Sc2CuAl (P4/mmm)

The starting structure is a calculated one from the Alexandria database (agm003191177).

How was it computed?
Structure relaxed by r2SCAN in our DFT code. Relaxed separately: the hybrid HSE06 (our DFT code).

Computing times, on virtual CPUs of a shared AMD EPYC server
Method | k-points | One run
r2SCAN (our DFT code) | 11×11×5 | 27 s on 1 CPU
r2SCAN (VASP) | 11×11×5 | not given
LAK (VASP) | 11×11×5 | not given
HSE06 (our DFT code) | 9×9×4 | 46 s on 2 CPUs
One run is the wall time to compute the 4-atom cell from scratch, at fixed geometry with those k-points, plus any analysis of its bands, orbitals and charges, which differs between methods.

The plasma energy is the unscreened one, from the bands' slopes on the Fermi surface, which was sampled on a fine grid of its own, and not on the k-mesh. It is not the plasmon's energy, which is shifted by transitions between bands. Among metals that have been measured, Drude fits to optical data mostly come within 10% of such values for simple and noble metals. They are up to about 40% lower for transition metals and their compounds, and lower still for strongly correlated ones. The mean over directions is a root mean square. The product ρλ of resistivity and mean free path follows from the Fermi surface alone, which was sampled on a fine grid of its own, and not on the k-mesh. It assumes one mean free path λ for all electrons, and gives neither ρ nor λ by itself. The smaller it is, the less resistivity a thin film's or wire's surfaces add. As a guide to real films it is rough: among metals that have been measured, fits to resistivity against thickness match it for some, and are larger for most, at times tenfold. The mean over directions is a harmonic one. HSE06 tends to make a metal's bands too wide and its moments too large, so a GGA is often nearer to measurement.

What does the calculation predict?
Property | r2SCAN | HSE06
Formation energy (eV/atom) | −0.402 | −0.413
Volume per atom (Å³) | 18.21 | 18.52
Drude plasma energy (mean over directions), in eV | 4.10 | n/a
Resistivity times mean free path, ρλ (mean over directions), in 10⁻¹⁶ Ω m² | 13.4 | n/a

It has no band gap in r2SCAN, and the states at the Fermi level are mainly Sc d. It has none in HSE06 either.

What is known of its stability?
At 0 K, r2SCAN finds no imaginary vibration at the zone centre, though PBEsol in our DFT code finds an imaginary vibration in a supercell of 128 atoms, which may only come from too few k-points.

Where are the atoms?
The crystal is tetragonal (P4/mmm). Its primitive cell in extended XYZ format, in Å:
4
Lattice="3.2374 0 0 0 3.2374 0 0 0 6.9513" pbc="T T T"
Al 1.619 1.619 3.476
Sc 0 0 1.609
Sc 0 0 5.342
Cu 1.619 1.619 0